Relaxed structures: LiMgP

In LiMgP, a fraction x of the P atoms was replaced by As. Every composition used one cell of 12 atoms with 4 of these sites, and the atoms and the lattice relaxed.

Li4Mg4AsP3 (P-43m), relaxed in rev-vdW-DF2 (CP2K) (doubtful: the pseudopotential, basis or grid may have caused an error):
{"group": "P-43m", "cell": {"a": 6.045}, "sites": [["As", "1a", 0, 0, 0], ["Li", "4e", 0.2488, 0.2488, 0.2488], ["Mg", "4e", 0.2563, 0.2563, 0.7437], ["P", "3c", 0, 0.5, 0.5]]}

Li2Mg2AsP (P-4m2), relaxed in PBEsol (VASP):
{"group": "P-4m2", "cell": {"a": 4.284, "c": 6.064}, "sites": [["As", "1a", 0, 0, 0], ["Li", "2g", 0, 0.5, 0.7484], ["Mg", "2g", 0, 0.5, 0.257], ["P", "1c", 0.5, 0.5, 0.5]]}

Li2Mg2AsP (P-4m2), relaxed in rev-vdW-DF2 (CP2K):
{"group": "P-4m2", "cell": {"a": 4.308, "c": 6.098}, "sites": [["As", "1a", 0, 0, 0], ["Li", "2g", 0, 0.5, 0.7479], ["Mg", "2g", 0, 0.5, 0.2569], ["P", "1c", 0.5, 0.5, 0.5]]}

Li4Mg4As3P (P-43m), relaxed in rev-vdW-DF2 (CP2K) (doubtful: the pseudopotential, basis or grid may have caused an error):
{"group": "P-43m", "cell": {"a": 6.146}, "sites": [["As", "3d", 0, 0, 0.5], ["Li", "4e", 0.2484, 0.2484, 0.7516], ["Mg", "4e", 0.2561, 0.2561, 0.2561], ["P", "1b", 0.5, 0.5, 0.5]]}
